Cs2HgPbSe4 (I-4)

This crystal was modelled from Rb2HgGeSe4 (I-4) by replacing Rb by Cs, then replacing Ge by Pb.

Method
The geometry is from HSE06 (our DFT code, 420 eV cutoff) under symmetry constraints. Single-point runs followed with SCAN (GPAW). Values from r2SCAN (our DFT code) and the machine-learned potential PET-OMAD-S follow a separate relaxation.

Computing times, on virtual CPUs of a shared AMD EPYC server
Method | k-points | One run
HSE06 (our DFT code) | 3×3×3 | 58 s on 2 CPUs
r2SCAN (our DFT code) | 5×5×5 | 1.7 min on 1 CPU
SCAN (GPAW) | 5×5×5 | not given
DD-r2SCANH (our DFT code) | 3×3×3 | 79 s on 2 CPUs
PET-OMAD-S | n/a | under 1 s on 1 CPU
One run is the wall time to compute the 8-atom cell from scratch, at fixed geometry with those k-points, plus any analysis of its bands, orbitals and charges, which differs between methods. One run of DD-r2SCANH (our DFT code) leaves out the run for its permittivity. Semilocal runs correct the energies, forces and stresses of HSE06 (our DFT code) for a coarse k-mesh, and a single run's time leaves them out.

Spin-orbit coupling is left out of the properties listed below, though the crystal holds Hg and Pb.

Structure
The crystal is tetragonal, I-4 (No. 82), with a = 8.144 Å, c = 9.200 Å. Its sites are Pb 2c (0, 1/2, 1/4); Se 8g (0.235, 0.348, 0.105); Cs 2a (0, 0, 0), 2d (1/2, 0, 1/4); Hg 2b (0, 0, 1/2). Hg has 4 Se at 2.67 Å; Pb has 4 Se at 2.64 Å.

Properties
Band gap (eV): HSE06 gives 1.16, r2SCAN gives 0.67, SCAN gives 0.68
Formation energy (eV/atom): HSE06 gives −0.721, r2SCAN gives −0.779, PET-OMAD-S gives −0.617
Volume per atom (Å³): HSE06 gives 38.13, r2SCAN gives 37.58, PET-OMAD-S gives 36.20
Bulk modulus (GPa): PET-OMAD-S gives 17
Harmonic-mean electron mass (m_e): r2SCAN gives 0.373
Harmonic-mean hole mass (m_e): r2SCAN gives 0.63
Shear modulus (GPa): PET-OMAD-S gives 4

In HSE06 the gap is direct. SOGGA11 in the program VASP disagrees on the harmonic-mean hole mass, giving 1.30 m_e. Local-orbital LDA in the program CP2K disagrees on the harmonic-mean electron mass, giving 0.237 m_e.

Stability
At 0 K, HSE06 finds no imaginary vibration at the zone centre, though PBEsol in our DFT code finds a vibration that is very soft or unstable.